Relaxed structures: Cd2Hg2SSeTe2

In Cd2Hg2SSeTe2, every Cd atom was replaced by Mg, Zn or Pb. Each began in the structure of Cd2Hg2SSeTe2, and the atoms and the lattice relaxed within its symmetry.

Cd2Hg2SSeTe2 (Cmm2), relaxed in LDA (VASP):
{"group": "Cmm2", "cell": {"a": 8.759, "b": 8.768, "c": 6.164}, "sites": [["Cd", "4e", 0, 0.2585, 0.7741], ["Hg", "4d", 0.2461, 0.5, 0.2283], ["S", "2b", 0, 0.5, 0.9992], ["Se", "2a", 0, 0, 0.9927], ["Te", "4c", 0.25, 0.25, 0.5016]]}

Cd2Hg2SSeTe2 (Cmm2), relaxed in optB88-vdW (CP2K):
{"group": "Cmm2", "cell": {"a": 9.057, "b": 9.075, "c": 6.384}, "sites": [["Cd", "4d", 0.2394, 0.5, 0.2254], ["Hg", "4e", 0, 0.2515, 0.7731], ["S", "2b", 0, 0.5, 0.9982], ["Se", "2a", 0, 0, 0.0106], ["Te", "4c", 0.25, 0.25, 0.4971]]}

Mg2Hg2SSeTe2 (Cmm2), relaxed in PBEsol (our DFT code):
{"group": "Cmm2", "cell": {"a": 8.789, "b": 8.859, "c": 6.057}, "sites": [["Hg", "4d", 0.249, 0, 0.2282], ["Mg", "4e", 0, 0.2628, 0.7824], ["S", "2b", 0, 0.5, 0.9941], ["Se", "2a", 0, 0, 0.9745], ["Te", "4c", 0.25, 0.25, 0.5052]]}

Mg2Hg2SSeTe2 (Cmm2), relaxed in LDA (VASP):
{"group": "Cmm2", "cell": {"a": 8.718, "b": 8.799, "c": 5.99}, "sites": [["Hg", "4d", 0.249, 0, 0.2281], ["Mg", "4e", 0, 0.2627, 0.783], ["S", "2b", 0, 0.5, 0.9934], ["Se", "2a", 0, 0, 0.9731], ["Te", "4c", 0.25, 0.25, 0.5057]]}

Zn2Hg2SSeTe2 (Cmm2), relaxed in PBEsol (our DFT code):
{"group": "Cmm2", "cell": {"a": 8.415, "b": 8.565, "c": 6.05}, "sites": [["Hg", "4e", 0, 0.2508, 0.7748], ["S", "2b", 0, 0.5, 0.0182], ["Se", "2a", 0, 0, 0.0294], ["Te", "4c", 0.25, 0.25, 0.4741], ["Zn", "4d", 0.2378, 0.5, 0.2273]]}

Zn2Hg2SSeTe2 (Cmm2), relaxed in LDA (VASP):
{"group": "Cmm2", "cell": {"a": 8.338, "b": 8.492, "c": 5.997}, "sites": [["Hg", "4e", 0, 0.2511, 0.7748], ["S", "2b", 0, 0.5, 0.019], ["Se", "2a", 0, 0, 0.0301], ["Te", "4c", 0.25, 0.25, 0.4733], ["Zn", "4d", 0.238, 0.5, 0.2274]]}

Hg2Pb2SSeTe2 (Cmm2), unstable to distortion according to a learned potential, relaxed in PBEsol (our DFT code):
{"group": "Cmm2", "cell": {"a": 8.848, "b": 9.698, "c": 6.609}, "sites": [["Hg", "4d", 0.2443, 0.5, 0.2337], ["Pb", "4e", 0, 0.2572, 0.7847], ["S", "2b", 0, 0.5, 0.0284], ["Se", "2a", 0, 0, 0.0158], ["Te", "4c", 0.25, 0.25, 0.4595]]}

Hg2Pb2SSeTe2 (Cmm2), unstable to distortion according to a learned potential, relaxed in LDA (VASP):
{"group": "Cmm2", "cell": {"a": 8.717, "b": 9.62, "c": 6.571}, "sites": [["Hg", "4d", 0.2451, 0.5, 0.235], ["Pb", "4e", 0, 0.2577, 0.7858], ["S", "2b", 0, 0.5, 0.0272], ["Se", "2a", 0, 0, 0.0128], ["Te", "4c", 0.25, 0.25, 0.4592]]}

Mg2Hg2SSeTe2 (Cmm2), held on the lattice of Cd2Hg2SSeTe2, relaxed in r2SCAN (our DFT code):
{"group": "Cmm2", "cell": {"a": 8.928, "b": 8.946, "c": 6.257}, "sites": [["Hg", "4d", 0.2496, 0, 0.2304], ["Mg", "4e", 0, 0.2616, 0.7804], ["S", "2b", 0, 0.5, 0.9885], ["Se", "2a", 0, 0, 0.9773], ["Te", "4c", 0.25, 0.25, 0.5063]]}

Mg2Hg2SSeTe2 (Cmm2), held on the lattice of Cd2Hg2SSeTe2, relaxed in PBEsol (our DFT code):
{"group": "Cmm2", "cell": {"a": 8.837, "b": 8.841, "c": 6.222}, "sites": [["Hg", "4d", 0.2496, 0.5, 0.2286], ["Mg", "4e", 0, 0.2618, 0.7802], ["S", "2b", 0, 0.5, 0.9933], ["Se", "2a", 0, 0, 0.9799], ["Te", "4c", 0.25, 0.25, 0.5046]]}

Mg2Hg2SSeTe2 (Cmm2), held on the lattice of Cd2Hg2SSeTe2, relaxed in LDA (VASP):
{"group": "Cmm2", "cell": {"a": 8.759, "b": 8.768, "c": 6.164}, "sites": [["Hg", "4d", 0.2494, 0.5, 0.2284], ["Mg", "4e", 0, 0.2616, 0.7805], ["S", "2b", 0, 0.5, 0.9929], ["Se", "2a", 0, 0, 0.979], ["Te", "4c", 0.25, 0.25, 0.5052]]}
